Computed properties of ZnPb4SSe4 (I4mm)

This crystal was derived from MgPb4SSe4 (I4mm; itself made from PbSe by substitution) by replacing Mg by Zn.

We optimised the atoms and lattice with plane-wave PBE in VASP, keeping the symmetry. For comparison we relaxed it with the machine-learned potential PET-MAD-S 1.6.

Computing times, on virtual CPUs of a shared server
Method | k-points | One run
PBE (VASP) | 6×6×6 | 3.6 min on 1 CPU
PET-MAD-S 1.6 | n/a | under 1 s on 1 CPU
One run is the wall time to compute the 10-atom cell from scratch, at fixed geometry with those k-points, plus any analysis of its bands, orbitals and charges, which differs between methods.

A machine-learned potential finds that this structure, once disturbed, distorts and gains at least 32 meV per atom. Spin-orbit coupling is left out of the properties listed below, though the crystal holds Pb. The formation energy's elemental references include the S8 molecule.

The crystal is tetragonal, I4mm (No. 107), with a = 4.325 Å, c = 29.978 Å. Its sites are Zn 2a (0, 0, 0.2004); S 2a (0, 0, 0.9028); Se 2a (0, 0, 0.1162), 2a (0, 0, 0.7011), 2a (0, 0, 0.2853), 2a (0, 0, 0.4967); Pb 2a (0, 0, 0.9969), 2a (0, 0, 0.6068), 2a (0, 0, 0.7952), 2a (0, 0, 0.3987). Zn has 6 Se at 2.52 to 3.06 Å.

Property | PBE | PET-MAD-S 1.6
Band gap (eV) | 0.44 | n/a
Formation energy (eV/atom) | −0.486 | −0.615
Volume per atom (Å³) | 28.04 | 27.70
Harmonic-mean electron mass (m_e) | 0.227 | n/a
Harmonic-mean hole mass (m_e) | 0.27 | n/a

In PBE the gap is indirect; the valence edge is mainly Se p and Pb s; the conduction edge is mainly Pb p and Zn s. Local-orbital LDA in the program CP2K disagrees on the band gap, giving 0.03 eV. mBJ in the program VASP has no result, as it failed a test of convergence.

At 0 K, PET-MAD-S 1.6 finds it unstable, with imaginary vibration at the zone centre (down to 123i cm⁻¹).